GeAl2ZrO6 (P-3m1)

GeAl2ZrO6 was built from PbAl2ZrO6 (P-3m1; itself made from LuAlO3 by substitution) by replacing Pb by Ge.

Method
We optimised the atoms and lattice with plane-wave r2SCAN in our DFT code, keeping the symmetry. For comparison we relaxed it with the machine-learned potential MACE-MPA-0.

Computing times, on virtual CPUs of a shared AMD EPYC server
Method | k-points | One run
r2SCAN (our DFT code) | 9×9×2 | 23 s on 1 CPU
r2SCAN (VASP) | 9×9×2 | not given
r2SCAN+rVV10 (our DFT code) | 9×9×2 | 11 s on 1 CPU
TM (VASP) | 9×9×2 | not given
HSE06 (VASP) | 7×7×2 | not given
MACE-MPA-0 | n/a | under 1 s on 1 CPU
One run is the wall time to compute the 10-atom cell from scratch, at fixed geometry with those k-points, plus any analysis of its bands, orbitals and charges, which differs between methods. Semilocal runs correct the energies, forces and stresses of HSE06 (VASP) for a coarse k-mesh, and a single run's time leaves them out.

A machine-learned potential finds that this structure, once disturbed, distorts and gains at least 125 meV per atom.

Structure
Trigonal, P-3m1 (No. 164), with a = 3.383 Å, c = 11.456 Å
O 2d (1/3, 2/3, 0.3895), 2d (1/3, 2/3, 0.0728), 2c (0, 0, 0.2077)
Al 2d (1/3, 2/3, 0.2409)
Zr 1a (0, 0, 0)
Ge 1b (0, 0, 1/2)

Zr has 8 O at 2.12 to 2.38 Å; Al has 5 O at 1.70 to 1.99 Å; Ge has 6 O at 2.33 Å.

Stability
At 0 K, MACE-MPA-0 finds a vibration that is very soft or unstable.

Properties
Property | r2SCAN | MACE-MPA-0
Formation energy (eV/atom) | −2.640 | −2.634
Volume per atom (Å³) | 11.36 | 11.05
Bulk modulus (GPa) | n/a | 159

It has no band gap in r2SCAN.